Monoclinic SbGaAs2 from first principles

SbGaAs2 was modelled from InGaAs2 (Pm; itself made from GaAs by substitution) by replacing In by Sb.

VASP relaxed the cell in PBEsol, with PBE PAW potentials (Ga_d, As, Sb), a 450 eV cutoff, Gaussian smearing of 0.02 eV. That geometry also served for the hybrid HSE06 (VASP). A copy was also relaxed with the machine-learned potential PET-OMAD-S.

Computing times, on virtual CPUs of a shared server
Method | k-points | One run
PBEsol (VASP) | 3×6×3 | 5.3 min on 2 CPUs
r2SCAN (VASP) | 3×6×3 | 6.8 min on 4 CPUs
HSE06 (VASP) | 1×3×1 | 6.6 min on 1 CPU
PET-OMAD-S | n/a | under 1 s on 1 CPU
One run is the wall time to compute the 16-atom cell from scratch, at fixed geometry with those k-points, plus any analysis of its bands, orbitals and charges, which differs between methods.

An atom moved by 0.9 Å as the cell relaxed, so its bonds may not be those that it was built with. The cell's proportions changed by 29% as it relaxed.

The crystal is monoclinic (Pm). Its primitive cell in fractional coordinates:
a, b, c = 9.481, 3.946, 11.678 Å; α, β, γ = 90°, 101.31°, 90°
Ga 0.6211 0.5 0.3893
Ga 0.8319 0 0.1784
Ga 0.0235 0.5 0.9611
Ga 0.1628 0.5 0.3263
As 0.2338 0.5 0.1331
As 0.6113 0 0.2666
As 0.5151 0 0.818
As 0.8086 0.5 0.0542
As 0.777 0.5 0.5834
As 0.0782 0 0.8534
As 0.0228 0 0.3535
As 0.395 0.5 0.471
Sb 0.3956 0 0.075
Sb 0.7075 0.5 0.8123
Sb 0.9737 0 0.6112
Sb 0.338 0 0.6092

Property | PBEsol | HSE06 | PET-OMAD-S
Band gap (eV) | 0.00 | 0.15 | n/a
Formation energy (eV/atom) | 0.020 | n/a | 0.008
Volume per atom (Å³) | 26.78 | n/a | 26.64
Bulk modulus (GPa) | n/a | n/a | 27

It has no band gap in PBEsol. Local-orbital PBE+D3(BJ) in the program CP2K has no result, as its relaxation didn't settle in 14 steps.

At 0 K, PET-OMAD-S finds no imaginary vibration in a supercell of 64 atoms.